Computed properties of BaSrTiSnO6 (P42/mmc)

This crystal was modelled from Sr2TiSnO6 (I4/m; itself made from SrTiO3 by substitution) by replacing 50% of the Sr by Ba in an ordered pattern, then rearranging the Ba and Sr atoms into a pattern of space group P42/mmc.

The geometry is from PBE (VASP, 520 eV cutoff) under symmetry constraints. Single-point runs followed with the hybrid r2SCAN0 (VASP). Values from the machine-learned potential MACE-MPA-0 follow a separate relaxation.

Computing times, on virtual CPUs of a shared server
Method | k-points | One run
PBE (VASP) | 4×4×3 | 3 min on 2 CPUs
r2SCAN0 (VASP) | 2×2×2 | 11 min on 6 CPUs
MACE-MPA-0 | n/a | 1 s on 1 CPU
One run is the wall time to compute the 20-atom cell from scratch, at fixed geometry with those k-points, plus any analysis of its bands, orbitals and charges, which differs between methods.

The crystal is tetragonal (P42/mmc). Its primitive cell in extended XYZ format, in Å:
20
Lattice="0 5.7565 0 5.7565 0 0 0 0 -8.1283" pbc="T T T"
O 4.37 1.563 -4.016
O 1.538 4.488 -8.081
O 1.538 1.491 -8.081
O 4.37 4.417 -4.016
O 1.61 1.563 -4.016
O 4.441 4.488 -8.081
O 4.441 1.491 -8.081
O 1.61 4.417 -4.016
O 0.112 0.112 -1.933
O 2.99 2.99 -5.997
O 0.112 0.112 -6.1
O 2.99 2.99 -2.036
Ti 0.112 0.112 -8.081
Ti 2.99 2.99 -4.016
Ba 0.112 2.99 -6.049
Ba 0.112 2.99 -1.984
Sr 2.99 0.112 -1.984
Sr 2.99 0.112 -6.049
Sn 0.112 0.112 -4.016
Sn 2.99 2.99 -8.081

Property | Method and value
Band gap (eV) | PBE gives 2.79, r2SCAN0 gives 5.34
Formation energy (eV/atom) | PBE gives −2.651, MACE-MPA-0 gives −2.798
Volume per atom (Å³) | PBE gives 13.47, MACE-MPA-0 gives 13.37

In PBE the gap is direct in this ordered cell; the valence edge is mainly O p; the conduction edge is mainly Ti d and Sn s.

At 0 K, MACE-MPA-0 finds it unstable, with imaginary vibration at the zone centre (down to 29i cm⁻¹). In PBE another ordering, of space group P4/nmm, lies 3 meV/atom lower.